Magnetic moments of Fe5GeSi2 (Pbam)

The starting structure is that of Ru5Si3 (Pbam), with Ru replaced by Fe, and the Si on one of its sites replaced by Ge.

Method
VASP relaxed the atoms and the lattice in PBE, with PBE PAW potentials (Si, Fe_pv, Ge_d), a 520 eV cutoff, Gaussian smearing of 0.1 eV and 6×3×7 k-points along the computed cell's own vectors. The spins are collinear and spin–orbit coupling is left out, so no moment has an orbital part. An atom's moment is the part within a sphere round it, so the atoms' moments needn't add up to the cell's. In a test, such moments on V to Ni lay typically 0.2 to 0.4 μB from measured ordered moments. In a test, a search of spin orders like the one below ended with antiparallel spins for three in four known antiferromagnets, and with parallel ones for seven in eight ferromagnets.

Computing times, on virtual CPUs of a shared Intel Xeon server
Method | k-points | Work | Runs | Total CPU time
PBE (VASP) | 6×3×7 | 1 cell of 16 atoms, relaxed | 5 | 3.8 h
A total includes any relaxation, mostly from another method's geometry, and further runs for band edges, spin states, other properties or references, whose cells and meshes can differ.

A machine-learned potential finds that the relaxed structure, once disturbed, distorts and gains about 8 meV per atom or more. The PBE formation energy is against the pure elements, each relaxed by the same method, and has no fitted corrections. In a test on known compounds, such values lay typically 0.05 eV per atom from measured enthalpies, and over 0.18 in one case of ten. It doesn't show whether the crystal is stable against other compounds.

Structure
The crystal is orthorhombic, Pbam (No. 55), with a = 4.877 Å, b = 9.518 Å, c = 3.865 Å. These and the sites are of the conventional cell, and the computed one has 16 atoms.

Element | Site | Position | Spin moment in PBE (μB)
Si | 4h | 0.1501, 0.3651, 1/2 | −0.04
Fe | 2c | 0, 1/2, 0 | 0.98
Fe | 4g | 0.3883, 0.2501, 0 | 1.82
Fe | 4h | 0.1697, 0.1126, 1/2 | 0.06
Ge | 2a | 0, 0, 0 | −0.02

Results
Net spin moment of the 16-atom cell: PBE gives 9.06 μB
Formation energy: PBE gives −0.203 eV/atom
Volume: PBE gives 11.21 Å³ per atom

In PBE the state given has parallel spins, and no gap or one of under 0.1 eV. Its spins started with sizes of 3 μB on Fe. The crystal was first relaxed from a start with parallel spins, and two other patterns of signs were then tried at that geometry. The first state is the one given. The nearest other had antiparallel spins that cancel, and lay 57 meV per atom of Fe above it. An order that wasn't tried may lie lower. The relaxation kept the symmetry of the atoms and their starting spins. Any distortions of under 0.02 Å were then averaged out.